Rb2As2Cl3F5 (P1)

This crystal was modelled from RbAsF4 (P1) by replacing 37.5% of the F by Cl in an ordered pattern.

How was it computed?
PBEsol: plane-wave DFT (our DFT code), gave the structure
HSE06: hybrid DFT (our DFT code), at the PBEsol geometry
PET-MAD-S 1.6: machine-learned potential, relaxed for itself

Computing times, on virtual CPUs of a shared AMD EPYC server
Method | k-points | One run
PBEsol (our DFT code) | 5×5×3 | 88 s on 1 CPU
r2SCAN (our DFT code) | 5×5×3 | 68 s on 1 CPU
HSE06 (our DFT code) | 3×3×2 | 1.7 min on 1 CPU
PET-MAD-S 1.6 | n/a | under 1 s on 1 CPU
One run is the wall time to compute the 12-atom cell from scratch, at fixed geometry with those k-points, plus any analysis of its bands, orbitals and charges, which differs between methods. Semilocal runs correct the energies, forces and stresses of HSE06 (our DFT code) for a coarse k-mesh, and a single run's time leaves them out.

An atom moved by 0.9 Å as the cell relaxed, so its bonds may not be those that it was built with. The cell's proportions changed by 25% as it relaxed. Relaxed with PBEsol (GPAW) in place of PBEsol (our DFT code), this cell has proportions that differ by 2%, so its geometry is uncertain. The HSE06 k-mesh is coarse, which can put its gap about 0.05 eV off.

Where are the atoms?
Triclinic, P1 (No. 1), with a = 5.115 Å, b = 7.691 Å, c = 8.210 Å, α = 84.0°, β = 89.5°, γ = 74.0°
Cl (0.519, 0.814, 0.192), (0.062, 0.881, 0.650), (0.357, 0.228, 0.827)
F (0.522, 0.459, 0.399), (0.028, 0.593, 0.911), (0.938, 0.227, 0.306), (0.616, 0.431, 0.092), (0.985, 0.519, 0.610)
As (0.782, 0.480, 0.260), (0.235, 0.555, 0.739)
Rb (0.938, 0.023, 0.013), (0.474, 0.087, 0.468)

What does the calculation predict?
Band gap (eV): PBEsol gives 4.28, HSE06 gives 5.53
Formation energy (eV/atom): PBEsol gives −1.951, PET-MAD-S 1.6 gives −2.111
Volume per atom (Å³): PBEsol gives 25.72, PET-MAD-S 1.6 gives 25.70
Mean static permittivity: PBEsol gives 7.2
Bulk modulus (GPa): PBEsol gives 9, PET-MAD-S 1.6 gives 11

In PBEsol the gap is indirect; the valence edge is mainly Cl p.

What is known of its stability?
At 0 K, PBEsol finds no imaginary vibration at the zone centre.